Relaxed structures: SnCSi6

Films of SnCSi6 with (11-20) faces were cut to different thicknesses. Each has the bulk's composition, and bare surfaces. Indices refer to the conventional cell of the ordered crystal (R3m). On the cubic axes of the simpler crystal in which Si and Sn aren't told apart, (11-20) is of the type {110}. The in-plane lattice was held at the bulk's, and all atoms relaxed.

The (11-20) surface of SnCSi6 (R3m), 3.8 Å film, relaxed in PBE (GPAW):
8
Lattice="7.5963 -0.0003 0 -0.0659 5.3476 0 0 0 16.5341" pbc="T T F"
Si 5.881 2.8 6.878
Si 3.685 3.957 6.931
Si 5.678 0.898 8.267
Sn 1.628 2.857 8.267
Si 7.103 4.303 8.267
C 4.112 5.164 8.267
Si 3.685 3.957 9.603
Si 5.881 2.8 9.656

The (11-20) surface of SnCSi6 (R3m), 7.5 Å film, relaxed in PBE (GPAW):
16
Lattice="7.5963 -0.0003 0 -0.0659 5.3476 0 0 0 20.2992" pbc="T T F"
Si 3.553 3.977 7.22
Si 5.754 3.03 7.285
Si 7.342 4.78 8.047
Sn 2.078 1.493 8.101
Si 5.562 0.912 8.322
C 3.845 0.097 8.485
Si 5.731 2.86 9.822
Si 3.851 4.239 9.953
Si 0.053 4.24 10.346
Si 1.933 2.86 10.477
C 0.047 0.097 11.814
Si 1.764 0.912 11.977
Sn 5.876 1.492 12.198
Si 3.544 4.78 12.252
Si 1.956 3.03 13.014
Si 7.351 3.977 13.079

The (11-20) surface of SnCSi6 (R3m), 11.3 Å film, relaxed in PBE (GPAW):
24
Lattice="7.5963 -0.0003 0 -0.0659 5.3476 0 0 0 24.0644" pbc="T T F"
Si 6.029 2.973 7.243
Si 3.838 3.724 7.513
Sn 1.993 1.437 7.788
Si 7.291 4.916 8.227
C 3.736 0.032 8.462
Si 5.445 0.926 8.506
Si 5.653 3.003 9.784
Si 3.615 4.194 10.052
Si 1.772 2.657 10.159
Si 0.047 4.202 10.452
Si 3.755 0.065 12.032
Si 1.714 1.207 12.032
Sn 5.975 1.443 12.032
C 0.085 5.326 12.032
Si 0.047 4.202 13.612
Si 1.772 2.657 13.905
Si 3.615 4.194 14.012
Si 5.653 3.003 14.28
C 3.736 0.032 15.602
Si 5.445 0.926 15.558
Si 7.291 4.916 15.837
Sn 1.993 1.437 16.277
Si 3.838 3.724 16.551
Si 6.029 2.973 16.822
